Relaxed structures: WMoSiGe3

In WMoSiGe3, every Mo atom was replaced by Ti, V or Ru. Each began in the structure of WMoSiGe3, and the atoms and the lattice relaxed within its symmetry.

WTiSiGe3 (Cm), relaxed in PBEsol (our DFT code):
{"group": "Cm", "cell": {"a": 8.879, "b": 3.268, "c": 6.601, "beta": 111.92}, "sites": [["Ge", "2a", 0.1638, 0.5, 0.8331], ["Ge", "2a", 0.3351, 0, 0.6644], ["Ge", "2a", 0.3368, 0, 0.1741], ["Si", "2a", 0.1599, 0.5, 0.3242], ["Ti", "2a", 0.002, 0, 0.4985], ["W", "2a", 0.0024, 0, 0.0058]]}

WVSiGe3 (Cm), relaxed in PBEsol (our DFT code):
{"group": "Cm", "cell": {"a": 8.71, "b": 3.245, "c": 6.482, "beta": 111.95}, "sites": [["Ge", "2a", 0.1633, 0.5, 0.8268], ["Ge", "2a", 0.3357, 0, 0.6566], ["Ge", "2a", 0.3374, 0, 0.1798], ["Si", "2a", 0.1592, 0.5, 0.3332], ["V", "2a", 0.0021, 0, 0.4982], ["W", "2a", 0.0023, 0, 0.0055]]}

WVSiGe3 (Cm), relaxed in LDA (SIESTA):
{"group": "Cm", "cell": {"a": 8.684, "b": 3.232, "c": 6.45, "beta": 111.91}, "sites": [["Ge", "2a", 0.1634, 0.5, 0.8266], ["Ge", "2a", 0.3355, 0, 0.6559], ["Ge", "2a", 0.3373, 0, 0.1801], ["Si", "2a", 0.1592, 0.5, 0.3333], ["V", "2a", 0.0022, 0, 0.4983], ["W", "2a", 0.0024, 0, 0.0058]]}

WRuSiGe3 (Cm), relaxed in PBEsol (our DFT code):
{"group": "Cm", "cell": {"a": 8.656, "b": 3.336, "c": 6.407, "beta": 111.34}, "sites": [["Ge", "2a", 0.1616, 0.5, 0.3405], ["Ge", "2a", 0.1652, 0.5, 0.8233], ["Ge", "2a", 0.3353, 0, 0.1694], ["Ru", "2a", 0.4984, 0.5, 0.511], ["Si", "2a", 0.3433, 0, 0.6662], ["W", "2a", 0.4961, 0.5, 0.9897]]}
